Relaxed structures: UAsTe

One point defect at a time was put into UAsTe: U vacancy; O interstitial. The perfect cell has 24 atoms. In each cell the atoms and the lattice relaxed.

A neutral U vacancy in UAsTe (P4/nmm), 24-atom cell, spin-polarized, relaxed in PBEsol:
{"group": "I4mm", "cell": {"a": 8.088, "c": 17.071}, "sites": [["As", "8d", 0, 0.2501, 0.2515], ["As", "8d", 0, 0.2547, 0.7497], ["Te", "2a", 0, 0, 0.0634], ["Te", "2a", 0, 0, 0.5696], ["Te", "4b", 0, 0.5, 0.0649], ["Te", "8c", 0.2432, 0.2432, 0.432], ["U", "2a", 0, 0, 0.8768], ["U", "4b", 0, 0.5, 0.3761], ["U", "8c", 0.2491, 0.2491, 0.1254]]}
